Relaxed structures: NaHg

Films of NaHg with (001) faces were cut to different thicknesses. Each has the bulk's composition, and bare surfaces. The in-plane lattice was held at the bulk's, and all atoms relaxed.

NaHg (Cmcm), relaxed in PBE (Quantum ESPRESSO):
{"group": "Cmcm", "cell": {"a": 7.363, "b": 10.847, "c": 5.336}, "sites": [["Hg", "8g", 0.2131, 0.094, 0.75], ["Na", "4c", 0, 0.1736, 0.25], ["Na", "4c", 0, 0.375, 0.75]]}

The (001) surface of NaHg (Cmcm), 5.3 Å film, relaxed in PBE (Quantum ESPRESSO):
8
Lattice="6.5551 -0.0014 0 -2.4216 6.0914 0 0 0 15.6664" pbc="T T F"
Na 4.965 1.078 6.144
Na 0.975 3.786 6.475
Hg 1.797 0.62 6.742
Hg 4.22 4.191 6.742
Hg -0.087 1.899 8.924
Hg 2.337 5.469 8.924
Na 3.158 2.304 9.191
Na -0.831 5.012 9.522

The (001) surface of NaHg (Cmcm), 8.0 Å film, relaxed in PBE (Quantum ESPRESSO):
12
Lattice="6.5551 -0.0014 0 -2.4216 6.0914 0 0 0 18.3327" pbc="T T F"
Na 4.933 1.099 6.368
Na 0.946 3.806 6.503
Hg 1.692 0.708 6.593
Hg 4.1 4.256 6.593
Hg 0.044 1.814 9.166
Na 3.211 2.268 9.166
Na -0.753 4.959 9.166
Hg 2.464 5.379 9.166
Hg 1.692 0.708 11.74
Hg 4.1 4.256 11.74
Na 0.946 3.806 11.829
Na 4.933 1.099 11.964

The (001) surface of NaHg (Cmcm), 10.7 Å film, relaxed in PBE (Quantum ESPRESSO):
16
Lattice="6.5551 -0.0014 0 -2.4216 6.0914 0 0 0 20.9991" pbc="T T F"
Na 4.835 1.166 6.17
Na 0.761 3.931 6.377
Hg 1.633 0.793 6.658
Hg 3.999 4.28 6.658
Hg -0.177 2.105 8.865
Hg 2.112 5.478 8.865
Na 3.077 2.36 9.249
Na -1.12 5.208 9.406
Na 5.254 0.882 11.593
Na 1.057 3.73 11.75
Hg 2.021 0.612 12.134
Hg 4.311 3.985 12.134
Hg 0.135 1.81 14.341
Hg 2.501 5.297 14.341
Na 3.373 2.158 14.622
Na -0.701 4.924 14.829
